Relaxed structures: Ti4MnIr

In Ti4MnIr, one Ir atom in 4 was replaced by Co, Ru or Ag. All runs used one cell of 24 atoms, in which the atoms and the lattice relaxed.

Ti4MnIr (P4/mmm), spin-polarized, relaxed in r2SCAN:
{"group": "P4/mmm", "cell": {"a": 3.054, "c": 9.63}, "sites": [["Ir", "1d", 0.5, 0.5, 0.5], ["Mn", "1a", 0, 0, 0], ["Ti", "2g", 0, 0, 0.3357], ["Ti", "2h", 0.5, 0.5, 0.1506]]}

Ti4MnIr (P4/mmm), spin-polarized, relaxed in r2SCAN+rVV10:
{"group": "P4/mmm", "cell": {"a": 3.044, "c": 9.596}, "sites": [["Ir", "1d", 0.5, 0.5, 0.5], ["Mn", "1a", 0, 0, 0], ["Ti", "2g", 0, 0, 0.3353], ["Ti", "2h", 0.5, 0.5, 0.1503]]}

Co substituting for Ir in Ti4MnIr (P4/mmm), 1 in 4, spin-polarized, relaxed in r2SCAN:
{"group": "I4/mmm", "cell": {"a": 6.088, "c": 19.302}, "sites": [["Co", "2b", 0, 0, 0.5], ["Ir", "2a", 0, 0, 0], ["Ir", "4c", 0, 0.5, 0], ["Mn", "8f", 0.25, 0.25, 0.25], ["Ti", "4e", 0, 0, 0.1735], ["Ti", "4e", 0, 0, 0.3236], ["Ti", "8g", 0, 0.5, 0.1748], ["Ti", "16m", 0.247, 0.247, 0.4192]]}

Co substituting for Ir in Ti4MnIr (P4/mmm), 1 in 4, spin-polarized, relaxed in PBEsol:
{"group": "I4/mmm", "cell": {"a": 6.027, "c": 18.892}, "sites": [["Co", "2b", 0, 0, 0.5], ["Ir", "2a", 0, 0, 0], ["Ir", "4c", 0, 0.5, 0], ["Mn", "8f", 0.25, 0.25, 0.25], ["Ti", "4e", 0, 0, 0.1748], ["Ti", "4e", 0, 0, 0.3232], ["Ti", "8g", 0, 0.5, 0.1758], ["Ti", "16m", 0.2465, 0.2465, 0.4184]]}

Ru substituting for Ir in Ti4MnIr (P4/mmm), 1 in 4, spin-polarized, relaxed in r2SCAN:
{"group": "I4/mmm", "cell": {"a": 6.11, "c": 19.244}, "sites": [["Ir", "2a", 0, 0, 0], ["Ir", "4c", 0, 0.5, 0], ["Mn", "8f", 0.25, 0.25, 0.25], ["Ru", "2b", 0, 0, 0.5], ["Ti", "4e", 0, 0, 0.1743], ["Ti", "4e", 0, 0, 0.3247], ["Ti", "8g", 0, 0.5, 0.1747], ["Ti", "16m", 0.2482, 0.2482, 0.4187]]}

Ru substituting for Ir in Ti4MnIr (P4/mmm), 1 in 4, spin-polarized, relaxed in PBEsol:
{"group": "I4/mmm", "cell": {"a": 6.045, "c": 18.938}, "sites": [["Ir", "2a", 0, 0, 0], ["Ir", "4c", 0, 0.5, 0], ["Mn", "8f", 0.25, 0.25, 0.25], ["Ru", "2b", 0, 0, 0.5], ["Ti", "4e", 0, 0, 0.1757], ["Ti", "4e", 0, 0, 0.3233], ["Ti", "8g", 0, 0.5, 0.1761], ["Ti", "16m", 0.2483, 0.2483, 0.4179]]}

Ag substituting for Ir in Ti4MnIr (P4/mmm), 1 in 4, spin-polarized, relaxed in r2SCAN:
{"group": "I4/mmm", "cell": {"a": 6.142, "c": 19.367}, "sites": [["Ag", "2b", 0, 0, 0.5], ["Ir", "2a", 0, 0, 0], ["Ir", "4c", 0, 0.5, 0], ["Mn", "8f", 0.25, 0.25, 0.25], ["Ti", "4e", 0, 0, 0.1746], ["Ti", "4e", 0, 0, 0.3243], ["Ti", "8g", 0, 0.5, 0.1743], ["Ti", "16m", 0.2459, 0.2459, 0.0831]]}

Ag substituting for Ir in Ti4MnIr (P4/mmm), 1 in 4, spin-polarized, relaxed in PBEsol:
{"group": "I4/mmm", "cell": {"a": 6.062, "c": 19.076}, "sites": [["Ag", "2b", 0, 0, 0.5], ["Ir", "2a", 0, 0, 0], ["Ir", "4c", 0, 0.5, 0], ["Mn", "8f", 0.25, 0.25, 0.25], ["Ti", "4e", 0, 0, 0.1758], ["Ti", "4e", 0, 0, 0.3217], ["Ti", "8g", 0, 0.5, 0.1763], ["Ti", "16m", 0.2463, 0.2463, 0.0841]]}

Ag substituting for Ir in Ti4MnIr (P4/mmm), 1 in 4, spin-polarized, relaxed in r2SCAN+rVV10:
{"group": "I4/mmm", "cell": {"a": 6.113, "c": 19.299}, "sites": [["Ag", "2b", 0, 0, 0.5], ["Ir", "2a", 0, 0, 0], ["Ir", "4c", 0, 0.5, 0], ["Mn", "8f", 0.25, 0.25, 0.25], ["Ti", "4e", 0, 0, 0.175], ["Ti", "4e", 0, 0, 0.3236], ["Ti", "8g", 0, 0.5, 0.1748], ["Ti", "16m", 0.2461, 0.2461, 0.0833]]}
